Relaxed structures: Al2Si2O7

In Al2Si2O7, every Al atom was replaced by Ga, Y or Lu. Each began in the structure of Al2Si2O7, and the atoms and the lattice relaxed within its symmetry.

Al2Si2O7 (C2/m), relaxed in rev-vdW-DF2 (VASP):
{"group": "C2/m", "cell": {"a": 5.985, "b": 8.048, "c": 4.655, "beta": 103.27}, "sites": [["Al", "4g", 0, 0.313, 0], ["O", "2c", 0, 0, 0.5], ["O", "4i", 0.0845, 0.5, 0.2668], ["O", "8j", 0.2323, 0.171, 0.2035], ["Si", "4i", 0.2367, 0, 0.3993]]}

Al2Si2O7 (C2/m), relaxed in optB88-vdW (SIESTA):
{"group": "C2/m", "cell": {"a": 6.046, "b": 8.085, "c": 4.672, "beta": 103.28}, "sites": [["Al", "4g", 0, 0.312, 0], ["O", "2c", 0, 0, 0.5], ["O", "4i", 0.0849, 0.5, 0.2657], ["O", "8j", 0.2337, 0.1718, 0.2057], ["Si", "4i", 0.2367, 0, 0.3999]]}

Ga2Si2O7 (C2/m), unstable to distortion according to a learned potential, relaxed in rev-vdW-DF2 (VASP):
{"group": "C2/m", "cell": {"a": 6.27, "b": 8.16, "c": 4.695, "beta": 104.37}, "sites": [["Ga", "4g", 0, 0.3104, 0], ["O", "2c", 0, 0, 0.5], ["O", "4i", 0.0908, 0.5, 0.2716], ["O", "8j", 0.233, 0.1673, 0.21], ["Si", "4i", 0.2279, 0, 0.4044]]}

Ga2Si2O7 (C2/m), unstable to distortion according to a learned potential, relaxed in r2SCAN+D3(BJ) (our DFT code):
{"group": "C2/m", "cell": {"a": 6.247, "b": 8.06, "c": 4.658, "beta": 104.86}, "sites": [["Ga", "4g", 0, 0.3109, 0], ["O", "2c", 0, 0, 0.5], ["O", "4i", 0.0919, 0.5, 0.2714], ["O", "8j", 0.2314, 0.1671, 0.2096], ["Si", "4i", 0.2261, 0, 0.4045]]}

Ga2Si2O7 (C2/m), unstable to distortion according to a learned potential, relaxed in optB88-vdW (SIESTA):
{"group": "C2/m", "cell": {"a": 6.29, "b": 8.218, "c": 4.716, "beta": 103.84}, "sites": [["Ga", "4g", 0, 0.3085, 0], ["O", "2c", 0, 0, 0.5], ["O", "4i", 0.0888, 0.5, 0.2714], ["O", "8j", 0.2354, 0.1686, 0.2129], ["Si", "4i", 0.2307, 0, 0.405]]}

Y2Si2O7 (C2/m), relaxed in rev-vdW-DF2 (VASP):
{"group": "C2/m", "cell": {"a": 6.897, "b": 8.996, "c": 4.753, "beta": 101.79}, "sites": [["O", "2c", 0, 0, 0.5], ["O", "4i", 0.1184, 0.5, 0.2839], ["O", "8j", 0.2366, 0.1502, 0.2223], ["Si", "4i", 0.219, 0, 0.4132], ["Y", "4g", 0, 0.3061, 0]]}

Lu2Si2O7 (C2/m), relaxed in rev-vdW-DF2 (VASP):
{"group": "C2/m", "cell": {"a": 6.785, "b": 8.863, "c": 4.752, "beta": 102.05}, "sites": [["Lu", "4g", 0, 0.3072, 0], ["O", "2c", 0, 0, 0.5], ["O", "4i", 0.1142, 0.5, 0.2834], ["O", "8j", 0.2369, 0.1524, 0.2198], ["Si", "4i", 0.2208, 0, 0.4117]]}

Lu2Si2O7 (C2/m), relaxed in optB88-vdW (SIESTA):
{"group": "C2/m", "cell": {"a": 6.821, "b": 8.889, "c": 4.752, "beta": 102.09}, "sites": [["Lu", "4g", 0, 0.3061, 0], ["O", "2c", 0, 0, 0.5], ["O", "4i", 0.1117, 0.5, 0.2823], ["O", "8j", 0.2379, 0.1535, 0.22], ["Si", "4i", 0.2221, 0, 0.4117]]}

Ga2Si2O7 (C2/m), held on the lattice of Al2Si2O7, relaxed in r2SCAN (our DFT code):
{"group": "C2/m", "cell": {"a": 6.014, "b": 7.963, "c": 4.631, "beta": 104.07}, "sites": [["Ga", "4g", 0, 0.3103, 0], ["O", "2c", 0, 0, 0.5], ["O", "4i", 0.0874, 0.5, 0.2707], ["O", "8j", 0.2356, 0.17, 0.2127], ["Si", "4i", 0.2336, 0, 0.4036]]}

Ga2Si2O7 (C2/m), held on the lattice of Al2Si2O7, relaxed in PBEsol (our DFT code):
{"group": "C2/m", "cell": {"a": 5.838, "b": 8.111, "c": 4.645, "beta": 101.78}, "sites": [["Ga", "4g", 0, 0.309, 0], ["O", "2c", 0, 0, 0.5], ["O", "4i", 0.0795, 0.5, 0.2729], ["O", "8j", 0.2363, 0.1718, 0.2131], ["Si", "4i", 0.2443, 0, 0.3994]]}

Ga2Si2O7 (C2/m), held on the lattice of Al2Si2O7, relaxed in rev-vdW-DF2 (VASP):
{"group": "C2/m", "cell": {"a": 5.984, "b": 8.049, "c": 4.654, "beta": 103.25}, "sites": [["Ga", "4g", 0, 0.3093, 0], ["O", "2c", 0, 0, 0.5], ["O", "4i", 0.0844, 0.5, 0.2709], ["O", "8j", 0.2372, 0.1713, 0.2142], ["Si", "4i", 0.2375, 0, 0.4029]]}

Ga2Si2O7 (C2/m), held on the lattice of Al2Si2O7, relaxed in r2SCAN+D3(BJ) (our DFT code):
{"group": "C2/m", "cell": {"a": 5.976, "b": 7.954, "c": 4.619, "beta": 103.76}, "sites": [["Ga", "4g", 0, 0.31, 0], ["O", "2c", 0, 0, 0.5], ["O", "4i", 0.0866, 0.5, 0.2706], ["O", "8j", 0.2362, 0.1706, 0.2133], ["Si", "4i", 0.2352, 0, 0.4035]]}

Ga2Si2O7 (C2/m), held on the lattice of Al2Si2O7, relaxed in optB88-vdW (SIESTA):
{"group": "C2/m", "cell": {"a": 6.046, "b": 8.085, "c": 4.672, "beta": 103.27}, "sites": [["Ga", "4g", 0, 0.3075, 0], ["O", "2c", 0, 0, 0.5], ["O", "4i", 0.0838, 0.5, 0.2701], ["O", "8j", 0.2389, 0.1727, 0.2179], ["Si", "4i", 0.2379, 0, 0.4037]]}
